Relaxed structures: PdNi2

In PdNi2, one Ni atom in 18 was replaced by Zn or Au. All runs used one cell of 27 atoms, in which the atoms and the lattice relaxed.

Zn substituting for Ni in PdNi2 (I4/mmm), 1 in 18, spin-polarized, relaxed in PBE (VASP):
{"group": "I4mm", "cell": {"a": 7.987, "c": 10.637}, "sites": [["Ni", "2a", 0, 0, 0.326], ["Ni", "8c", 0.1655, 0.1655, 0.1753], ["Ni", "8c", 0.1693, 0.1693, 0.8243], ["Ni", "8d", 0, 0.3319, 0.3247], ["Ni", "8d", 0, 0.3371, 0.6763], ["Pd", "2a", 0, 0, 0.997], ["Pd", "8c", 0.1674, 0.1674, 0.5012], ["Pd", "8d", 0, 0.3331, 0.9991], ["Zn", "2a", 0, 0, 0.6734]]}

Au substituting for Ni in PdNi2 (I4/mmm), 1 in 18, spin-polarized, relaxed in PBE (VASP):
{"group": "I4mm", "cell": {"a": 8.02, "c": 10.709}, "sites": [["Au", "2a", 0, 0, 0.6833], ["Ni", "2a", 0, 0, 0.3248], ["Ni", "8c", 0.1633, 0.1633, 0.173], ["Ni", "8c", 0.1781, 0.1781, 0.8275], ["Ni", "8d", 0, 0.3306, 0.3241], ["Ni", "8d", 0, 0.3397, 0.6768], ["Pd", "2a", 0, 0, 0.9923], ["Pd", "8c", 0.1678, 0.1678, 0.4996], ["Pd", "8d", 0, 0.3339, 0.999]]}
